Relaxed structures: SiSe2

In SiSe2, one Si atom in 16 was replaced by In, Sb or Bi. All runs used one cell of 48 atoms, in which the atoms and the lattice relaxed.

SiSe2 (Ibam), relaxed in rVV10 (our DFT code):
{"group": "Ibam", "cell": {"a": 5.932, "b": 9.597, "c": 5.937}, "sites": [["Se", "8j", 0.2212, 0.1258, 0.5], ["Si", "4a", 0, 0, 0.25]]}

SiSe2 (Ibam), relaxed in r2SCAN+D4 (our DFT code):
{"group": "Ibam", "cell": {"a": 5.982, "b": 9.763, "c": 5.847}, "sites": [["Se", "8j", 0.2135, 0.1228, 0.5], ["Si", "4a", 0, 0, 0.25]]}

SiSe2 (Ibam), relaxed in HSE06+D3(BJ) (VASP):
{"group": "Ibam", "cell": {"a": 5.714, "b": 9.454, "c": 5.785}, "sites": [["Se", "8j", 0.2244, 0.1256, 0.5], ["Si", "4a", 0, 0, 0.25]]}

In substituting for Si in SiSe2 (Ibam), 1 in 16, relaxed in r2SCAN+D3(BJ) (our DFT code):
{"group": "I222", "cell": {"a": 11.64, "b": 11.793, "c": 19.765}, "sites": [["In", "2a", 0, 0, 0], ["Se", "8k", 0.1092, 0.3752, 0.4395], ["Se", "8k", 0.1097, 0.125, 0.5601], ["Se", "8k", 0.1098, 0.3803, 0.938], ["Se", "8k", 0.1163, 0.1501, 0.0655], ["Se", "8k", 0.137, 0.3602, 0.6916], ["Se", "8k", 0.1405, 0.1403, 0.3099], ["Se", "8k", 0.1425, 0.1087, 0.8121], ["Se", "8k", 0.144, 0.389, 0.188], ["Si", "2b", 0, 0.5, 0.5], ["Si", "2c", 0, 0, 0.5], ["Si", "2d", 0, 0.5, 0], ["Si", "4g", 0, 0.2562, 0], ["Si", "4h", 0, 0.25, 0.5], ["Si", "8k", 0.2485, 0.2348, 0.7503], ["Si", "8k", 0.2494, 0.485, 0.7501]]}

In substituting for Si in SiSe2 (Ibam), 1 in 16, relaxed in rVV10 (our DFT code):
{"group": "I222", "cell": {"a": 11.564, "b": 11.99, "c": 19.616}, "sites": [["In", "2d", 0, 0.5, 0], ["Se", "8k", 0.1126, 0.1248, 0.5616], ["Se", "8k", 0.113, 0.375, 0.4388], ["Se", "8k", 0.1131, 0.1195, 0.0632], ["Se", "8k", 0.1194, 0.3494, 0.9328], ["Se", "8k", 0.1334, 0.1376, 0.3094], ["Se", "8k", 0.1378, 0.3608, 0.6888], ["Se", "8k", 0.1387, 0.39, 0.1869], ["Se", "8k", 0.1416, 0.113, 0.8136], ["Si", "2a", 0, 0, 0], ["Si", "2b", 0, 0.5, 0.5], ["Si", "2c", 0, 0, 0.5], ["Si", "4g", 0, 0.2437, 0], ["Si", "4h", 0, 0.25, 0.5], ["Si", "8k", 0.2478, 0.2635, 0.2497], ["Si", "8k", 0.2494, 0.0132, 0.2496]]}

In substituting for Si in SiSe2 (Ibam), 1 in 16, relaxed in r2SCAN+D4 (our DFT code):
{"group": "I222", "cell": {"a": 11.714, "b": 11.806, "c": 19.9}, "sites": [["In", "2d", 0, 0.5, 0], ["Se", "8k", 0.1082, 0.1249, 0.5602], ["Se", "8k", 0.1088, 0.375, 0.4402], ["Se", "8k", 0.1089, 0.1197, 0.0617], ["Se", "8k", 0.1153, 0.3499, 0.9348], ["Se", "8k", 0.1381, 0.1389, 0.3082], ["Se", "8k", 0.1413, 0.3606, 0.6905], ["Se", "8k", 0.1435, 0.3902, 0.1882], ["Se", "8k", 0.1449, 0.1117, 0.8117], ["Si", "2a", 0, 0, 0], ["Si", "2b", 0, 0.5, 0.5], ["Si", "2c", 0, 0, 0.5], ["Si", "4g", 0, 0.2437, 0], ["Si", "4h", 0, 0.2501, 0.5], ["Si", "8k", 0.2487, 0.2643, 0.2497], ["Si", "8k", 0.2494, 0.014, 0.2499]]}

In substituting for Si in SiSe2 (Ibam), 1 in 16, relaxed in HSE06+D3(BJ) (VASP):
{"group": "I222", "cell": {"a": 11.126, "b": 11.683, "c": 19.371}, "sites": [["In", "2a", 0, 0, 0], ["Se", "8k", 0.1143, 0.3752, 0.4387], ["Se", "8k", 0.1148, 0.125, 0.5609], ["Se", "8k", 0.115, 0.3803, 0.9371], ["Se", "8k", 0.1213, 0.1501, 0.0666], ["Se", "8k", 0.1318, 0.3624, 0.6907], ["Se", "8k", 0.1361, 0.1388, 0.311], ["Se", "8k", 0.1373, 0.1103, 0.8129], ["Se", "8k", 0.1398, 0.387, 0.1868], ["Si", "2b", 0, 0.5, 0.5], ["Si", "2c", 0, 0, 0.5], ["Si", "2d", 0, 0.5, 0], ["Si", "4g", 0, 0.2563, 0], ["Si", "4h", 0, 0.25, 0.5], ["Si", "8k", 0.248, 0.2366, 0.7503], ["Si", "8k", 0.2494, 0.4869, 0.7502]]}

Sb substituting for Si in SiSe2 (Ibam), 1 in 16, spin-polarized, relaxed in r2SCAN+D3(BJ) (our DFT code):
48
Lattice="-11.9203 0.0002 -0.4742 -0.4898 -0.0001 -11.8176 5.7154 -9.6885 -5.6718" pbc="T T T"
Si -0.688 -9.662 -16.244
Si 5.208 -9.662 -16.126
Se -5.309 -8.644 -15.118
Se -8.271 -6.031 -15.096
Se -2.328 -6.025 -14.99
Se 0.633 -8.463 -14.815
Si -9.493 -4.825 -13.589
Si -3.537 -4.824 -13.467
Si -0.556 -9.674 -13.29
Se -11.129 -1.108 -12.416
Se -8.183 -3.617 -12.153
Se -5.177 -1.169 -12.086
Se -4.759 -6.03 -11.96
Se -2.213 -3.647 -12.03
Se -1.745 -8.464 -11.764
Se 1.217 -6.026 -11.592
Se 4.198 -8.645 -11.465
Si -6.317 -9.663 -10.459
Si -3.432 -4.85 -10.519
Si -0.424 -9.663 -10.336
Si 2.532 -4.826 -10.166
Se -2.002 -1.248 -9.325
Se -8.06 -6.02 -9.221
Se -5.077 -8.323 -9.1
Se -2.065 -6.001 -9.09
Se -4.685 -3.706 -8.983
Se -7.606 -1.174 -9.043
Se 0.914 -8.498 -8.897
Se 1.321 -3.648 -8.618
Si -9.247 -4.834 -7.673
Si -6.269 -9.571 -7.621
Si -3.294 -4.832 -7.566
Sb -0.312 -0.572 -7.384
Se -7.856 -3.708 -6.256
Se -4.936 -1.174 -6.194
Se -1.942 -3.645 -6.147
Se -4.481 -6.019 -6.018
Se -1.535 -8.497 -5.867
Se -10.541 -1.25 -5.918
Se 4.459 -8.321 -5.669
Se 1.445 -6.003 -5.675
Si -9.109 -4.851 -4.72
Si -3.153 -4.824 -4.599
Se -7.364 -1.17 -3.15
Se -4.358 -3.615 -3.086
Se -1.41 -1.109 -2.824
Se 1.593 -3.648 -2.735
Si -6.026 0 -1.71

Sb substituting for Si in SiSe2 (Ibam), 1 in 16, spin-polarized, relaxed in rVV10 (our DFT code):
48
Lattice="-11.7937 -0.0007 -0.693 -0.6931 -0.001 -12.0277 5.5498 -9.6828 -5.6682" pbc="T T T"
Si -0.969 -9.647 -16.535
Si 4.888 -9.663 -16.308
Se -8.4 -6.04 -15.582
Se -5.464 -8.607 -15.524
Se -2.525 -6.036 -15.279
Se 0.407 -8.441 -15.098
Si -9.626 -4.813 -14.035
Si -3.736 -4.813 -13.714
Si -0.785 -9.667 -13.527
Se -11.161 -1.125 -12.878
Se -8.263 -3.597 -12.587
Se -5.291 -1.172 -12.426
Se -2.368 -3.619 -12.261
Se -4.963 -6.04 -12.168
Se -1.977 -8.442 -11.956
Se 0.956 -6.034 -11.776
Se 3.892 -8.603 -11.532
Si -6.457 -9.662 -10.752
Si -3.588 -4.851 -10.714
Si -0.599 -9.648 -10.52
Si 2.324 -4.826 -10.341
Se -8.086 -6.034 -9.613
Se -2.164 -1.302 -9.499
Se -5.146 -8.319 -9.39
Se -2.17 -6.023 -9.283
Se -7.723 -1.182 -9.291
Se 0.79 -8.467 -9.077
Se -4.842 -3.699 -9.124
Se 1.108 -3.645 -8.741
Si -9.274 -4.838 -8.013
Si -6.334 -9.58 -7.862
Si -3.395 -4.839 -7.708
Si -0.437 -9.67 -7.513
Sb -0.442 -0.575 -7.514
Se -7.827 -3.697 -6.597
Se -4.946 -1.183 -6.428
Se -1.981 -3.647 -6.288
Se -10.507 -1.3 -6.229
Se -4.585 -6.032 -6.107
Se -1.664 -8.465 -5.951
Se 1.294 -6.019 -5.745
Se 4.272 -8.317 -5.644
Si -9.081 -4.849 -5.007
Si -3.2 -4.826 -4.686
Se -7.376 -1.172 -3.291
Se -4.405 -3.595 -3.134
Se 1.494 -3.616 -2.767
Se -1.506 -1.125 -2.844

Sb substituting for Si in SiSe2 (Ibam), 1 in 16, spin-polarized, relaxed in r2SCAN+D4 (our DFT code):
48
Lattice="-11.9989 -0.0016 -0.4738 -0.492 -0.0006 -11.8315 5.7521 -9.7583 -5.6793" pbc="T T T"
Si -0.69 -9.736 -16.265
Si 5.245 -9.734 -16.146
Se -5.351 -8.721 -15.134
Se -8.341 -6.071 -15.113
Se -2.35 -6.062 -15.009
Se 0.629 -8.536 -14.834
Si -9.559 -4.861 -13.603
Si -3.557 -4.858 -13.484
Si -0.56 -9.747 -13.307
Se -11.21 -1.108 -12.435
Se -8.249 -3.652 -12.166
Se -5.222 -1.176 -12.103
Se -4.776 -6.067 -11.974
Se -2.237 -3.677 -12.044
Se -1.747 -8.535 -11.78
Se 1.232 -6.062 -11.605
Se 4.234 -8.718 -11.481
Si -6.362 -9.737 -10.47
Si -3.452 -4.884 -10.532
Si -0.429 -9.736 -10.349
Si 2.547 -4.861 -10.177
Se -2 -1.254 -9.338
Se -8.127 -6.061 -9.23
Se -5.126 -8.387 -9.115
Se -2.091 -6.043 -9.101
Se -7.643 -1.18 -9.055
Se -4.7 -3.736 -8.994
Se 0.906 -8.566 -8.91
Se 1.343 -3.677 -8.626
Si -9.309 -4.871 -7.68
Si -6.311 -9.635 -7.629
Si -3.314 -4.868 -7.575
Sb -0.313 -0.575 -7.392
Se -7.922 -3.74 -6.262
Se -1.965 -3.678 -6.156
Se -4.982 -1.181 -6.2
Se -4.498 -6.056 -6.026
Se -1.533 -8.566 -5.873
Se -10.624 -1.259 -5.921
Se 4.504 -8.383 -5.671
Se 1.465 -6.042 -5.68
Si -9.172 -4.886 -4.724
Si -3.172 -4.859 -4.605
Se -7.403 -1.174 -3.153
Se -4.374 -3.648 -3.09
Se -1.413 -1.105 -2.821
Se 1.613 -3.677 -2.738
Si -6.066 -0.002 -1.712

Sb substituting for Si in SiSe2 (Ibam), 1 in 16, spin-polarized, relaxed in HSE06+D3(BJ) (VASP):
48
Lattice="-11.4819 0.0015 -0.4783 -0.4802 -0.0013 -11.707 5.5021 -9.4 -5.6155" pbc="T T T"
Si -0.669 -9.362 -16.094
Si 5.01 -9.381 -15.963
Se -5.079 -8.363 -14.968
Se -7.918 -5.874 -14.981
Se -2.209 -5.872 -14.831
Se 0.655 -8.178 -14.676
Si -9.146 -4.679 -13.49
Si -3.423 -4.682 -13.323
Si -0.542 -9.378 -13.167
Se -10.678 -1.111 -12.302
Se -7.834 -3.48 -12.066
Se -4.94 -1.145 -11.978
Se -2.093 -3.521 -11.899
Se -4.651 -5.877 -11.831
Se -1.738 -8.177 -11.659
Se 1.122 -5.871 -11.504
Se 3.988 -8.362 -11.367
Si -6.098 -9.377 -10.374
Si -3.319 -4.71 -10.402
Si -0.414 -9.361 -10.241
Si 2.434 -4.677 -10.092
Se -7.72 -5.859 -9.163
Se -1.979 -1.261 -9.234
Se -4.845 -8.063 -9.018
Se -1.943 -5.841 -8.985
Se -7.38 -1.153 -8.965
Se -4.58 -3.58 -8.88
Se 0.927 -8.21 -8.814
Se 1.213 -3.512 -8.558
Si -6.044 -9.3 -7.554
Si -8.911 -4.683 -7.629
Si -3.178 -4.685 -7.477
Si -0.302 -9.389 -7.314
Sb -0.307 -0.584 -7.313
Se -7.511 -3.577 -6.226
Se -1.823 -3.511 -6.07
Se -4.708 -1.153 -6.138
Se -4.368 -5.862 -5.944
Se -10.114 -1.255 -5.874
Se -1.532 -8.211 -5.813
Se 4.238 -8.065 -5.611
Se 1.338 -5.843 -5.642
Si -8.769 -4.707 -4.704
Si -3.042 -4.678 -4.536
Se -7.149 -1.143 -3.126
Se -4.256 -3.482 -3.04
Se -1.413 -1.111 -2.803
Se 1.486 -3.519 -2.73

Bi substituting for Si in SiSe2 (Ibam), 1 in 16, relaxed in r2SCAN+D3(BJ) (our DFT code):
48
Lattice="-11.4936 0.0049 -0.0078 -0.0081 0.2938 -11.7624 5.7467 -10.0648 -5.65" pbc="T T T"
Si -5.644 -9.428 -16.028
Se -4.313 -7.924 -15.114
Se -1.524 -5.657 -14.916
Se 1.136 -8.663 -14.488
Se -7.44 -6.137 -14.31
Si -2.883 -4.592 -13.431
Si -0.104 -9.872 -13.014
Si 2.835 -4.922 -12.811
Se -4.091 -5.909 -12.009
Se -1.693 -3.374 -11.91
Se -10.361 -0.804 -11.867
Se -4.696 -0.95 -11.824
Se 5.064 -8.886 -11.556
Se -1.384 -8.656 -11.547
Se 1.568 -6.164 -11.367
Se -7.401 -3.745 -11.315
Si -2.907 -4.685 -10.489
Si -5.917 0.255 -10.326
Si -0.172 -9.932 -10.052
Si 2.845 -5.002 -9.87
Se -1.656 -5.937 -9.054
Se -4.185 -3.528 -8.989
Se -7.12 -1.031 -8.833
Se -0.696 -0.814 -8.814
Se 1.048 -8.72 -8.558
Se -4.608 -8.867 -8.511
Se -7.432 -6.305 -8.455
Se 1.66 -3.778 -8.35
Si -2.912 -4.768 -7.548
Bi -10.076 0.172 -7.365
Si -0.182 -10.017 -7.133
Si 5.485 -10.015 -7.121
Si 2.871 -5.092 -6.926
Se -4.064 -6.108 -6.111
Se -1.692 -3.545 -6.061
Se -4.605 -1.008 -5.889
Se -1.435 -8.854 -5.621
Se 4.256 -8.831 -5.635
Se 1.515 -6.218 -5.475
Se -7.263 -4.021 -5.451
Se -10.065 -1.769 -5.239
Si -2.883 -4.85 -4.615
Si 0.104 -0.255 -4.333
Si 2.866 -5.129 -3.981
Se -4.231 -3.759 -3.121
Se -7.181 -1.121 -2.99
Se -1.503 -1.131 -2.95
Se 1.686 -3.876 -2.481

Bi substituting for Si in SiSe2 (Ibam), 1 in 16, relaxed in rVV10 (our DFT code):
48
Lattice="-11.365 0.0036 -0.0141 -0.0142 0.2762 -11.9918 5.6783 -10.0012 -5.7706" pbc="T T T"
Si -5.621 -9.417 -16.352
Se -4.248 -7.877 -15.452
Se -1.465 -5.658 -15.256
Se 1.184 -8.615 -14.803
Se -7.311 -6.122 -14.544
Si -2.853 -4.573 -13.749
Si -0.077 -9.822 -13.286
Si 2.8 -4.888 -13.019
Se -4.098 -5.91 -12.312
Se -1.64 -3.35 -12.19
Se -4.611 -1.001 -12.067
Se -10.23 -0.863 -12.098
Se 4.917 -8.79 -11.771
Se -1.387 -8.57 -11.806
Se 1.514 -6.158 -11.55
Se -7.305 -3.679 -11.496
Si -2.891 -4.68 -10.751
Si -5.846 0.225 -10.536
Si -0.165 -9.865 -10.266
Si 2.801 -4.969 -10.022
Se -1.626 -5.967 -9.296
Se -4.182 -3.502 -9.218
Se -7.062 -1.076 -8.995
Se -0.783 -0.853 -8.98
Se -4.534 -8.773 -8.68
Se 1.071 -8.633 -8.74
Se -7.312 -6.288 -8.592
Se 1.589 -3.737 -8.465
Si -2.883 -4.765 -7.754
Bi -9.984 0.165 -7.506
Si -0.181 -9.958 -7.29
Si 5.42 -9.954 -7.261
Si 2.838 -5.067 -7.023
Se -4.046 -6.116 -6.272
Se -1.621 -3.522 -6.254
Se -4.491 -1.025 -5.998
Se 4.157 -8.755 -5.756
Se -1.457 -8.787 -5.742
Se 1.46 -6.203 -5.533
Se -7.14 -3.975 -5.532
Se -9.938 -1.774 -5.315
Si -2.838 -4.825 -4.763
Si 0.072 -0.222 -4.405
Si 2.843 -5.094 -4.018
Se -4.214 -3.709 -3.247
Se -7.138 -1.132 -3.062
Se -1.535 -1.145 -2.989
Se 1.642 -3.809 -2.498

Bi substituting for Si in SiSe2 (Ibam), 1 in 16, relaxed in r2SCAN+D4 (our DFT code):
48
Lattice="-11.5787 0.0041 -0.0053 -0.0055 0.2998 -11.7751 5.7897 -10.1337 -5.6539" pbc="T T T"
Si -5.676 -9.488 -16.043
Se -4.351 -7.981 -15.128
Se -1.543 -5.685 -14.933
Se 1.129 -8.725 -14.496
Se -7.505 -6.171 -14.32
Si -2.901 -4.62 -13.447
Si -0.11 -9.937 -13.022
Si 2.859 -4.952 -12.822
Se -4.105 -5.941 -12.022
Se -1.717 -3.397 -11.924
Se -10.444 -0.797 -11.883
Se -4.744 -0.946 -11.833
Se 5.125 -8.951 -11.566
Se -1.385 -8.721 -11.551
Se 1.586 -6.188 -11.377
Se -7.459 -3.782 -11.321
Si -2.925 -4.712 -10.501
Si -5.964 0.26 -10.333
Si -0.175 -10 -10.058
Si 2.867 -5.034 -9.877
Se -1.67 -5.961 -9.064
Se -4.205 -3.56 -8.998
Se -7.167 -1.027 -8.84
Se -0.67 -0.814 -8.825
Se 1.043 -8.79 -8.56
Se -4.652 -8.936 -8.513
Se -7.502 -6.345 -8.46
Se 1.688 -3.806 -8.355
Si -2.93 -4.797 -7.555
Bi -10.144 0.18 -7.37
Si -0.188 -10.087 -7.134
Si 5.523 -10.085 -7.129
Si 2.893 -5.127 -6.931
Se -4.08 -6.139 -6.119
Se -1.714 -3.572 -6.065
Se -4.656 -1.01 -5.894
Se -1.439 -8.922 -5.621
Se 4.297 -8.904 -5.636
Se 1.538 -6.255 -5.478
Se -7.326 -4.058 -5.451
Se -10.141 -1.77 -5.245
Si -2.903 -4.881 -4.619
Si 0.114 -0.258 -4.339
Si 2.888 -5.166 -3.983
Se -4.251 -3.791 -3.124
Se -7.228 -1.122 -2.991
Se -1.502 -1.131 -2.961
Se 1.711 -3.91 -2.482

Bi substituting for Si in SiSe2 (Ibam), 1 in 16, relaxed in HSE06+D3(BJ) (VASP):
48
Lattice="-10.929 0.0054 -0.0032 -0.0031 0.2895 -11.629 5.4671 -9.9032 -5.5878" pbc="T T T"
Si -5.426 -9.247 -15.826
Se -4.068 -7.769 -14.926
Se -1.376 -5.651 -14.694
Se 1.21 -8.515 -14.33
Se -7.025 -5.986 -14.195
Si -2.74 -4.589 -13.231
Si -0.021 -9.712 -12.862
Si 2.693 -4.774 -12.716
Se -3.958 -5.895 -11.824
Se -1.549 -3.376 -11.726
Se -4.376 -0.974 -11.688
Se -9.86 -0.805 -11.681
Se 4.692 -8.78 -11.468
Se -1.304 -8.485 -11.422
Se 1.457 -6.044 -11.29
Se -7 -3.578 -11.232
Si -2.769 -4.675 -10.322
Si -5.576 0.246 -10.204
Si -0.109 -9.765 -9.931
Si 2.704 -4.855 -9.81
Se -1.54 -5.945 -8.905
Se -4.022 -3.495 -8.841
Se -6.765 -1.04 -8.715
Se -0.78 -0.762 -8.663
Se -4.393 -8.717 -8.454
Se 1.092 -8.543 -8.449
Se -7.003 -6.142 -8.405
Se 1.511 -3.635 -8.31
Si -2.779 -4.759 -7.416
Bi -9.533 0.18 -7.273
Si -0.128 -9.855 -7.047
Si 5.178 -9.862 -7.042
Si 2.732 -4.935 -6.901
Se -3.915 -6.11 -5.999
Se -1.565 -3.538 -5.946
Se -4.254 -1 -5.805
Se 3.96 -8.628 -5.596
Se -1.374 -8.696 -5.547
Se 1.385 -6.061 -5.462
Se -6.836 -3.863 -5.441
Se -9.539 -1.764 -5.198
Si -2.742 -4.851 -4.516
Si 0.036 -0.285 -4.301
Si 2.728 -4.965 -3.987
Se -4.083 -3.752 -3.041
Se -6.841 -1.114 -2.957
Se -1.511 -1.194 -2.895
Se 1.555 -3.713 -2.499
